Relaxed structures: WMoS2Se2

Sheets with different numbers of (001) layers were taken from layered WMoS2Se2, stacked as in the bulk. Indices refer to the conventional cell of the ordered crystal (Pm). Each sheet stands free in vacuum, and its atoms and in-plane lattice relaxed.

WMoS2Se2 (Pm), relaxed in PBE+D3(BJ) (GPAW):
{"group": "Pm", "cell": {"a": 5.563, "b": 3.215, "c": 12.445, "beta": 90.01}, "sites": [["Mo", "1b", 0.3276, 0.5, 0.2523], ["Mo", "1b", 0.6666, 0.5, 0.7431], ["S", "1a", 0.1678, 0, 0.1271], ["S", "1a", 0.168, 0, 0.3778], ["S", "1a", 0.8331, 0, 0.6196], ["S", "1b", 0.3321, 0.5, 0.6191], ["Se", "1a", 0.833, 0, 0.8804], ["Se", "1b", 0.3324, 0.5, 0.8805], ["Se", "1b", 0.6664, 0.5, 0.1168], ["Se", "1b", 0.6664, 0.5, 0.3884], ["W", "1a", 0.1654, 0, 0.7424], ["W", "1a", 0.841, 0, 0.2525]]}

A sheet of WMoS2Se2 (Pm), 1 layer, relaxed in PBE+D3(BJ) (GPAW):
6
Lattice="3.2222 0 0 0 5.5668 0 0 0 16.3808" pbc="T T F"
Se 1.611 3.71 6.492
S 0 0.934 6.631
Mo 1.611 1.826 8.189
W 0 4.679 8.189
S 0 0.934 9.746
Se 1.611 3.71 9.885

A sheet of WMoS2Se2 (Pm), 2 layers, relaxed in PBE+D3(BJ) (GPAW):
12
Lattice="3.2177 0 0 0 5.567 0 0 0 22.5045" pbc="T T F"
Se 1.609 3.709 6.478
S 0 0.935 6.618
Mo 1.609 1.825 8.176
W 0 4.681 8.174
S 0 0.933 9.735
Se 1.609 3.711 9.866
S 1.609 1.847 12.765
S 0 4.638 12.769
W 0 0.918 14.301
Mo 1.609 3.711 14.307
Se 1.609 1.853 16.017
Se 0 4.632 16.019
